Relaxed structures: GaAl2B2N5

Hydrostatic pressure was applied to GaAl2B2N5. The atoms and the lattice relaxed at each pressure.

GaAl2B2N5 (Imm2), at 2 GPa, relaxed in r2SCAN (VASP):
{"group": "Imm2", "cell": {"a": 2.867, "b": 14.233, "c": 4.2}, "sites": [["Al", "4d", 0, 0.301, 0.9989], ["B", "4d", 0, 0.0966, 0.0075], ["Ga", "2b", 0, 0.5, 0.9995], ["N", "2a", 0, 0, 0.1952], ["N", "4d", 0, 0.187, 0.225], ["N", "4d", 0, 0.3973, 0.2962]]}

GaAl2B2N5 (Imm2), at 2 GPa, relaxed in PBEsol (VASP):
{"group": "Imm2", "cell": {"a": 2.858, "b": 14.23, "c": 4.203}, "sites": [["Al", "4d", 0, 0.3011, 0], ["B", "4d", 0, 0.0962, 0.9933], ["Ga", "2b", 0, 0.5, 0.0011], ["N", "2a", 0, 0, 0.8052], ["N", "4d", 0, 0.1862, 0.7765], ["N", "4d", 0, 0.3978, 0.702]]}

GaAl2B2N5 (Imm2), at 4 GPa, relaxed in r2SCAN (VASP):
{"group": "Imm2", "cell": {"a": 2.858, "b": 14.198, "c": 4.191}, "sites": [["Al", "4d", 0, 0.301, 0.9991], ["B", "4d", 0, 0.0966, 0.0073], ["Ga", "2b", 0, 0.5, 0.9995], ["N", "2a", 0, 0, 0.195], ["N", "4d", 0, 0.187, 0.2251], ["N", "4d", 0, 0.3973, 0.2963]]}

GaAl2B2N5 (Imm2), at 4 GPa, relaxed in PBEsol (VASP):
{"group": "Imm2", "cell": {"a": 2.85, "b": 14.194, "c": 4.194}, "sites": [["Al", "4d", 0, 0.301, 0.0002], ["B", "4d", 0, 0.0962, 0.0065], ["Ga", "2b", 0, 0.5, 0.9988], ["N", "2a", 0, 0, 0.1947], ["N", "4d", 0, 0.1862, 0.2235], ["N", "4d", 0, 0.3978, 0.2981]]}

GaAl2B2N5 (Imm2), at 8 GPa, relaxed in r2SCAN (VASP):
{"group": "Imm2", "cell": {"a": 2.842, "b": 14.131, "c": 4.175}, "sites": [["Al", "4d", 0, 0.3009, 0.0006], ["B", "4d", 0, 0.0966, 0.9931], ["Ga", "2b", 0, 0.5, 0.0006], ["N", "2a", 0, 0, 0.8053], ["N", "4d", 0, 0.1869, 0.7749], ["N", "4d", 0, 0.3973, 0.7035]]}

GaAl2B2N5 (Imm2), at 8 GPa, relaxed in PBEsol (VASP):
{"group": "Imm2", "cell": {"a": 2.833, "b": 14.125, "c": 4.177}, "sites": [["Al", "4d", 0, 0.3009, 0.9994], ["B", "4d", 0, 0.0962, 0.994], ["Ga", "2b", 0, 0.5, 0.0013], ["N", "2a", 0, 0, 0.8056], ["N", "4d", 0, 0.1862, 0.7764], ["N", "4d", 0, 0.3978, 0.7017]]}
